PtBi2 (I4/mmm)

The starting structure is that of Bi2Pd (I4/mmm), with Pd replaced by Pt.

Structure relaxed by PBE in the program VASP. Relaxed separately: the machine-learned potential MACE-MPA-0.

Computing times, on virtual CPUs of a shared server
Method | k-points | One run
PBE (VASP) | 11×11×11 | 1.9 min on 1 CPU
MACE-MPA-0 | n/a | under 1 s on 1 CPU
One run is the wall time to compute the 3-atom cell from scratch, at fixed geometry with those k-points, plus any analysis of its bands, orbitals and charges, which differs between methods.

The density of states is a broadened average over interpolated bands, and can be 20% or more from the value at the Fermi level itself. The Fermi velocity is from interpolated bands, which at times puts it 10 to 20% too low.

data_PtBi2
_symmetry_space_group_name_H-M 'I4/mmm'
_symmetry_Int_Tables_number 139
_cell_length_a 3.445
_cell_length_b 3.445
_cell_length_c 13
_cell_angle_alpha 90
_cell_angle_beta 90
_cell_angle_gamma 90
loop_
_atom_site_label
_atom_site_fract_x
_atom_site_fract_y
_atom_site_fract_z
Pt1 0 0 0
Bi1 0 0 0.3657

At 0 K, PBE finds no imaginary vibration at the zone centre, though MACE-MPA-0 finds it unstable, with imaginary vibration in a supercell of 48 atoms (down to 42i cm⁻¹).

Property | PBE | MACE-MPA-0
Formation energy (eV/atom) | −0.112 | −0.137
Volume per atom (Å³) | 25.72 | 25.86
Bulk modulus (GPa) | 51 | 42
Density of states at E_F (states/eV per atom) | 0.47 | n/a
Shear modulus (GPa) | 14 | 9
Debye temperature from elasticity (K) | 119 | 93
Highest phonon at Γ (cm⁻¹) | 92 | 89
Mean Fermi velocity (10⁵ m/s) | 7.1 | n/a

It has no band gap in PBE, and the states at the Fermi level are mainly Bi p and Pt d.

A sample of this composition has been made, with a cell that fits Pa-3 (Correa et al., 2022).